Crystal record: BaPbHf2O6 (Amm2)

BaPbHf2O6 was built from CaPbHf2O6 (Amm2; itself made from CaPbTi2O6 by substitution) by replacing Ca by Ba.

PBEsol: plane-wave DFT (VASP), gave the structure
HSE06: hybrid DFT (VASP), at the PBEsol geometry
SevenNet-0: machine-learned potential, relaxed for itself

Computing times, on virtual CPUs of a shared server
Method | k-points | One run
PBEsol (VASP) | 6×5×5 | 5.2 min on 1 CPU
HSE06 (VASP) | 4×3×3 | 9.1 min on 16 CPUs
SevenNet-0 | n/a | under 1 s on 1 CPU
One run is the wall time to compute the 10-atom cell from scratch, at fixed geometry with those k-points, plus any analysis of its bands, orbitals and charges, which differs between methods.

The HSE06 k-mesh misses a band edge, which was reached by a step of 0.66 eV along the PBEsol bands. Spin-orbit coupling is left out of the properties listed below, though the crystal holds Pb.

data_BaPbHf2O6
_symmetry_space_group_name_H-M 'Amm2'
_symmetry_Int_Tables_number 38
_cell_length_a 4.129
_cell_length_b 8.294
_cell_length_c 8.292
_cell_angle_alpha 90
_cell_angle_beta 90
_cell_angle_gamma 90
loop_
_atom_site_label
_atom_site_fract_x
_atom_site_fract_y
_atom_site_fract_z
O1 0.5 0.2361 0.0124
O2 0 0.232 0.2713
O3 0.5 0 0.2817
O4 0.5 0 0.7635
Ba1 0 0 0.0053
Hf1 0.5 0.2549 0.2551
Pb1 0 0 0.4641

Band gap (eV): PBEsol gives 3.72, HSE06 gives 5.08
Formation energy (eV/atom): PBEsol gives −3.073, SevenNet-0 gives −3.014
Volume per atom (Å³): PBEsol gives 14.20, SevenNet-0 gives 14.71
Bulk modulus (GPa): SevenNet-0 gives 144
Harmonic-mean hole mass (m_e): PBEsol gives 0.78

In PBEsol the gap is indirect; the valence edge is mainly O p and Pb s. mBJ in the program VASP has no result, as it failed a test of convergence.

A sample of this composition has been made, with a cell that fits Pm-3m (Ma et al., 2022).

At 0 K, SevenNet-0 finds no imaginary vibration in a supercell of 80 atoms.